Relaxed structures: MgZn3O4

In MgZn3O4, every Mg atom was replaced by Ca or Cd. Each began in the structure of MgZn3O4, and the atoms and the lattice relaxed within its symmetry.

MgZn3O4 (Amm2), relaxed in PBEsol+D3(BJ) (SIESTA):
{"group": "Amm2", "cell": {"a": 3.281, "b": 7.688, "c": 7.698}, "sites": [["Mg", "2b", 0.5, 0, 0.1835], ["O", "2a", 0, 0, 0.3166], ["O", "2a", 0, 0, 0.6844], ["O", "4e", 0.5, 0.1835, 0.0009], ["Zn", "2b", 0.5, 0, 0.816], ["Zn", "4d", 0, 0.1831, 0.4988]]}

CaZn3O4 (Amm2), relaxed in LDA (VASP):
{"group": "Amm2", "cell": {"a": 3.332, "b": 7.748, "c": 8.119}, "sites": [["Ca", "2b", 0.5, 0, 0.1838], ["O", "2a", 0, 0, 0.3418], ["O", "2a", 0, 0, 0.6883], ["O", "4e", 0.5, 0.1924, 0.9813], ["Zn", "2b", 0.5, 0, 0.8148], ["Zn", "4d", 0, 0.1802, 0.5044]]}

CaZn3O4 (Amm2), relaxed in PBEsol+D3(BJ) (SIESTA):
{"group": "Amm2", "cell": {"a": 3.375, "b": 7.759, "c": 8.115}, "sites": [["Ca", "2b", 0.5, 0, 0.1854], ["O", "2a", 0, 0, 0.3404], ["O", "2a", 0, 0, 0.6886], ["O", "4e", 0.5, 0.1924, 0.9815], ["Zn", "2b", 0.5, 0, 0.8131], ["Zn", "4d", 0, 0.181, 0.5047]]}

CdZn3O4 (Amm2), relaxed in LDA (VASP):
{"group": "Amm2", "cell": {"a": 3.268, "b": 7.752, "c": 8.191}, "sites": [["Cd", "2b", 0.5, 0, 0.1821], ["O", "2a", 0, 0, 0.3436], ["O", "2a", 0, 0, 0.684], ["O", "4e", 0.5, 0.1877, 0.9819], ["Zn", "2b", 0.5, 0, 0.8137], ["Zn", "4d", 0, 0.1817, 0.5065]]}

CdZn3O4 (Amm2), relaxed in PBEsol+D3(BJ) (SIESTA):
{"group": "Amm2", "cell": {"a": 3.31, "b": 7.77, "c": 8.189}, "sites": [["Cd", "2b", 0.5, 0, 0.1834], ["O", "2a", 0, 0, 0.3428], ["O", "2a", 0, 0, 0.6842], ["O", "4e", 0.5, 0.1878, 0.9817], ["Zn", "2b", 0.5, 0, 0.8122], ["Zn", "4d", 0, 0.1828, 0.507]]}

CdZn3O4 (Amm2), held on the lattice of MgZn3O4, relaxed in LDA (VASP):
{"group": "Amm2", "cell": {"a": 3.231, "b": 7.7, "c": 7.691}, "sites": [["Cd", "2b", 0.5, 0, 0.181], ["O", "2a", 0, 0, 0.3442], ["O", "2a", 0, 0, 0.6871], ["O", "4e", 0.5, 0.1928, 0.9774], ["Zn", "2b", 0.5, 0, 0.8121], ["Zn", "4d", 0, 0.1842, 0.5104]]}

CdZn3O4 (Amm2), held on the lattice of MgZn3O4, relaxed in TM (VASP):
{"group": "Amm2", "cell": {"a": 3.266, "b": 7.829, "c": 7.83}, "sites": [["Cd", "2b", 0.5, 0, 0.1798], ["O", "2a", 0, 0, 0.3444], ["O", "2a", 0, 0, 0.6881], ["O", "4e", 0.5, 0.193, 0.9771], ["Zn", "2b", 0.5, 0, 0.8111], ["Zn", "4d", 0, 0.1819, 0.5112]]}

CdZn3O4 (Amm2), held on the lattice of MgZn3O4, relaxed in PBEsol+D3(BJ) (SIESTA):
{"group": "Amm2", "cell": {"a": 3.281, "b": 7.687, "c": 7.698}, "sites": [["Cd", "2b", 0.5, 0, 0.1832], ["O", "2a", 0, 0, 0.3431], ["O", "2a", 0, 0, 0.6878], ["O", "4e", 0.5, 0.1932, 0.9772], ["Zn", "2b", 0.5, 0, 0.8101], ["Zn", "4d", 0, 0.1858, 0.5107]]}
